Relaxed structures: Zr6CuBi2

The amount of Pb in Zr6CuBi2 was varied, by putting it in place of one Bi atom in cells of 27 and 18 atoms. In each cell the atoms and the lattice relaxed.

Zr6CuBi2 (P-62m), relaxed in r2SCAN:
{"group": "P-62m", "cell": {"a": 7.822, "c": 3.813}, "sites": [["Bi", "2c", "1/3", "2/3", 0], ["Cu", "1b", 0, 0, 0.5], ["Zr", "3f", 0, 0.237, 0], ["Zr", "3g", 0, 0.604, 0.5]]}

Zr6CuBi2 (P-62m), relaxed in PBEsol:
{"group": "P-62m", "cell": {"a": 7.763, "c": 3.751}, "sites": [["Bi", "2c", "1/3", "2/3", 0], ["Cu", "1b", 0, 0, 0.5], ["Zr", "3f", 0, 0.2388, 0], ["Zr", "3g", 0, 0.6052, 0.5]]}

Zr6CuBi2 (P-62m), relaxed in HSE06:
{"group": "P-62m", "cell": {"a": 7.803, "c": 3.795}, "sites": [["Bi", "2c", "1/3", "2/3", 0], ["Cu", "1b", 0, 0, 0.5], ["Zr", "3f", 0, 0.2378, 0], ["Zr", "3g", 0, 0.6022, 0.5]]}

Pb substituting for Bi in Zr6CuBi2 (P-62m), 16.7% Pb, relaxed in r2SCAN:
{"group": "R3", "cell": {"a": 13.557, "c": 11.412}, "sites": [["Bi", "3a", 0, 0, 0.332], ["Bi", "3a", 0, 0, 0.668], ["Bi", "9b", 0.0002, 0.3334, 0.3333], ["Cu", "9b", 0, 0.6668, 0.1668], ["Pb", "3a", 0, 0, 0.9999], ["Zr", "9b", 0.0693, 0.2008, 0.5001], ["Zr", "9b", 0.0698, 0.2018, 0.8339], ["Zr", "9b", 0.0699, 0.2017, 0.166], ["Zr", "9b", 0.1581, 0.7457, 0.3336], ["Zr", "9b", 0.1584, 0.7457, 0.9999], ["Zr", "9b", 0.1588, 0.7452, 0.6665]]}

Pb substituting for Bi in Zr6CuBi2 (P-62m), 16.7% Pb, relaxed in PBEsol:
{"group": "R3", "cell": {"a": 13.457, "c": 11.226}, "sites": [["Bi", "3a", 0, 0, 0.0013], ["Bi", "3a", 0, 0, 0.6653], ["Bi", "9b", 0.0001, 0.3334, 0.6666], ["Cu", "9b", 0.0001, 0.6667, 0.5001], ["Pb", "3a", 0, 0, 0.3333], ["Zr", "9b", 0.07, 0.2012, 0.8334], ["Zr", "9b", 0.0706, 0.2023, 0.167], ["Zr", "9b", 0.0706, 0.2022, 0.4995], ["Zr", "9b", 0.1592, 0.7463, 0.6669], ["Zr", "9b", 0.1595, 0.7462, 0.3332], ["Zr", "9b", 0.1599, 0.7457, 0.9999]]}

Pb substituting for Bi in Zr6CuBi2 (P-62m), 16.7% Pb, relaxed in HSE06:
{"group": "R3", "cell": {"a": 13.523, "c": 11.366}, "sites": [["Bi", "3a", 0, 0, 0.332], ["Bi", "3a", 0, 0, 0.668], ["Bi", "9b", 0.0002, 0.3334, 0.3333], ["Cu", "9b", 0.0001, 0.6665, 0.8335], ["Pb", "3a", 0, 0, 0.9999], ["Zr", "9b", 0.0684, 0.2003, 0.5001], ["Zr", "9b", 0.069, 0.2015, 0.8337], ["Zr", "9b", 0.0691, 0.2014, 0.166], ["Zr", "9b", 0.1587, 0.746, 0.3339], ["Zr", "9b", 0.159, 0.746, 0.9998], ["Zr", "9b", 0.1593, 0.7455, 0.6664]]}

Pb substituting for Bi in Zr6CuBi2 (P-62m), 25% Pb, relaxed in r2SCAN:
{"group": "P-6", "cell": {"a": 7.833, "c": 7.597}, "sites": [["Bi", "1a", 0, 0, 0], ["Bi", "1c", "1/3", "2/3", 0], ["Bi", "1d", "1/3", "2/3", 0.5], ["Cu", "2i", "2/3", "1/3", 0.2502], ["Pb", "1b", 0, 0, 0.5], ["Zr", "3j", 0.4292, 0.3335, 0], ["Zr", "3k", 0.4273, 0.3311, 0.5], ["Zr", "6l", 0.0622, 0.3332, 0.2504]]}

Pb substituting for Bi in Zr6CuBi2 (P-62m), 25% Pb, relaxed in PBEsol:
{"group": "P-6", "cell": {"a": 7.776, "c": 7.47}, "sites": [["Bi", "1a", 0, 0, 0], ["Bi", "1c", "1/3", "2/3", 0], ["Bi", "1d", "1/3", "2/3", 0.5], ["Cu", "2i", "2/3", "1/3", 0.2503], ["Pb", "1b", 0, 0, 0.5], ["Zr", "3j", 0.4272, 0.3335, 0], ["Zr", "3k", 0.4254, 0.331, 0.5], ["Zr", "6l", 0.061, 0.3334, 0.2502]]}

Pb substituting for Bi in Zr6CuBi2 (P-62m), 25% Pb, relaxed in HSE06:
{"group": "P-6", "cell": {"a": 7.823, "c": 7.548}, "sites": [["Bi", "1a", 0, 0, 0], ["Bi", "1c", "1/3", "2/3", 0], ["Bi", "1d", "1/3", "2/3", 0.5], ["Cu", "2i", "2/3", "1/3", 0.2502], ["Pb", "1b", 0, 0, 0.5], ["Zr", "3j", 0.4279, 0.3334, 0], ["Zr", "3k", 0.4262, 0.3312, 0.5], ["Zr", "6l", 0.0637, 0.3333, 0.2502]]}
